NbNiGe (I4/mmm)

The starting structure is a calculated one from the Alexandria database (agm003202581).

How was it computed?
We optimised the atoms and lattice with plane-wave r2SCAN, keeping the symmetry. For comparison we relaxed it with the hybrid HSE06.

Computing times, on virtual CPUs of a shared AMD EPYC server
Method | k-points | One run
r2SCAN | 11×11×11 | 57 s on 1 CPU
r2SCAN+rVV10 | 11×11×11 | 51 s on 1 CPU
HSE06 | 9×9×9 | 50 s on 8 CPUs
PBEsol+DMFT (w2dynamics) | 10×10×10 | not given
One run is the wall time to compute the 6-atom cell from scratch, at fixed geometry with those k-points, plus any analysis of its bands, orbitals and charges, which differs between methods. DMFT's k-points and times are for primitive cells, which can have fewer atoms, and one run covers its bands and all the iterations of its loop.

The properties listed below are for a state with no moment on Ni. The plasma energy is the unscreened one, from the bands' slopes on the Fermi surface, which was sampled on a fine grid of its own, and not on the k-mesh. It is not the plasmon's energy, which is shifted by transitions between bands. Among metals that have been measured, Drude fits to optical data mostly come within 10% of such values for simple and noble metals. They are up to about 40% lower for transition metals and their compounds, and lower still for strongly correlated ones. The mean over directions is a root mean square. The resistivity is only the part that phonons cause in a perfect, ordered crystal, by the Boltzmann equation with harmonic phonons and no thermal expansion. In tests, half of 74 compounds measured 1.1 to 2 times r2SCAN's value, or 1.2 to 2.1 times PBEsol's, in part from their defects. A quarter measured more, carbides often several times as much, and a few about a third less than was computed. The mean over directions is the inverse of the mean conductivity, and is near a polycrystal's value. HSE06 tends to make a metal's bands too wide and its moments too large, so a GGA is often nearer to measurement.

Where are the atoms?
The crystal is tetragonal (I4/mmm). Its primitive cell in fractional coordinates:
a, b, c = 3.634, 3.634, 6.965 Å; α, β, γ = 105.12°, 105.12°, 90°
Ni 0 0.5 0
Ni 0.5 0 0
Ge 0.6218 0.6218 0.2436
Ge 0.3782 0.3782 0.7564
Nb 0.8273 0.8273 0.6546
Nb 0.1727 0.1727 0.3454

What does the calculation predict?
Property | Method and value
Formation energy (eV/atom) | r2SCAN gives −0.479, HSE06 gives −0.517
Volume per atom (Å³) | r2SCAN gives 14.25, HSE06 gives 14.12
Resistivity from phonons at 300 K (mean over directions), in μΩ cm | r2SCAN gives 39.6
Drude plasma energy (mean over directions), in eV | r2SCAN gives 3.06

It has no band gap in r2SCAN, and the states at the Fermi level are mainly Ni d and Nb d. It has none in HSE06 either. Dynamical mean-field theory (PBEsol+DMFT in w2dynamics; U = 3 eV and J = 0.48 eV on Nb d; U = 8.5 eV and J = 0.93 eV on Ni d) describes the paramagnet at 600 K. Such results depend on U and J. The paramagnet is a Fermi liquid. It has a mass enhancement of 1.3 and no large unscreened d moment.

What is known of its stability?
At 0 K, r2SCAN finds no imaginary vibration in a supercell of 384 atoms.